Relaxed structures: NiZrP2

Films of NiZrP2 with (100) faces were cut to different thicknesses. Each has the bulk's composition, and bare surfaces. Indices refer to the conventional cell of the ordered crystal (P4/nmm). The in-plane lattice was held at the bulk's, and all atoms relaxed.

NiZrP2 (P4/nmm), relaxed in r2SCAN (VASP):
{"group": "P4/nmm", "origin": 2, "cell": {"a": 3.595, "c": 8.946}, "sites": [["Ni", "2b", 0.25, 0.75, 0.5], ["P", "2a", 0.25, 0.75, 0], ["P", "2c", 0.25, 0.25, 0.3472], ["Zr", "2c", 0.25, 0.25, 0.7694]]}

NiZrP2 (P4/nmm), relaxed in PBEsol (VASP):
{"group": "P4/nmm", "origin": 2, "cell": {"a": 3.576, "c": 8.837}, "sites": [["Ni", "2b", 0.25, 0.75, 0.5], ["P", "2a", 0.25, 0.75, 0], ["P", "2c", 0.25, 0.25, 0.3446], ["Zr", "2c", 0.25, 0.25, 0.7689]]}

The (100) surface of NiZrP2 (P4/nmm), 3.6 Å film, relaxed in r2SCAN (VASP):
8
Lattice="3.5958 0 0 0 8.9448 0 0 0 14.7882" pbc="T T F"
Ni 0 4.119 6.273
P 1.798 5.246 6.259
P 0 0.149 6.683
Zr 1.798 2.325 7.25
Zr 0 6.62 7.538
P 1.798 8.796 8.105
P 0 3.699 8.529
Ni 1.798 4.825 8.515

The (100) surface of NiZrP2 (P4/nmm), 3.6 Å film, relaxed in PBEsol (VASP):
8
Lattice="3.5761 0 0 0 8.8368 0 0 0 14.7882" pbc="T T F"
Ni 0 4.082 6.26
P 1.788 5.211 6.288
P 0 0.171 6.683
Zr 1.788 2.266 7.213
Zr 0 6.57 7.575
P 1.788 8.666 8.105
P 0 3.626 8.5
Ni 1.788 4.754 8.528

The (100) surface of NiZrP2 (P4/nmm), 5.4 Å film, relaxed in r2SCAN (VASP):
12
Lattice="3.5958 0 0 0 8.9448 0 0 0 16.5764" pbc="T T F"
P 1.798 5.672 6.411
P 0 0.07 6.549
Ni 0 4.526 6.568
Zr 1.798 2.077 6.697
P 1.798 0.037 8.288
P 0 3.104 8.288
Ni 1.798 4.494 8.288
Zr 0 6.911 8.288
Zr 1.798 2.077 9.879
P 0 0.07 10.027
Ni 0 4.526 10.008
P 1.798 5.672 10.165

The (100) surface of NiZrP2 (P4/nmm), 5.4 Å film, relaxed in PBEsol (VASP):
12
Lattice="3.5761 0 0 0 8.8368 0 0 0 16.5764" pbc="T T F"
P 1.788 5.635 6.393
P 0 0.062 6.57
Ni 0 4.469 6.581
Zr 1.788 2.057 6.693
P 1.788 0.027 8.288
P 0 3.042 8.288
Ni 1.788 4.451 8.288
Zr 0 6.798 8.288
Zr 1.788 2.057 9.883
P 0 0.062 10.006
Ni 0 4.469 9.995
P 1.788 5.635 10.183

The (100) surface of NiZrP2 (P4/nmm), 7.2 Å film, relaxed in r2SCAN (VASP):
16
Lattice="3.5958 0 0 0 8.9448 0 0 0 18.3645" pbc="T T F"
P 1.798 5.609 6.357
P 0 0.136 6.454
Ni 0 4.499 6.605
Zr 1.798 2.05 6.758
Zr 0 6.916 8.152
P 1.798 0.025 8.312
P 0 3.088 8.333
Ni 1.798 4.503 8.312
P 1.798 5.857 10.032
Ni 0 4.442 10.052
P 0 8.919 10.053
Zr 1.798 2.029 10.212
Zr 0 6.894 11.607
Ni 1.798 4.446 11.759
P 1.798 8.809 11.911
P 0 3.336 12.007

The (100) surface of NiZrP2 (P4/nmm), 7.2 Å film, relaxed in PBEsol (VASP):
16
Lattice="3.5761 0 0 0 8.8368 0 0 0 18.3645" pbc="T T F"
P 1.788 5.571 6.354
P 0 0.114 6.519
Ni 0 4.438 6.599
Zr 1.788 2.053 6.75
Zr 0 6.81 8.19
P 1.788 0.023 8.296
P 0 3.032 8.331
Ni 1.788 4.457 8.31
P 1.788 5.805 10.033
Ni 0 4.379 10.054
P 0 8.814 10.068
Zr 1.788 2.027 10.175
Zr 0 6.783 11.615
Ni 1.788 4.398 11.766
P 1.788 8.723 11.845
P 0 3.265 12.01
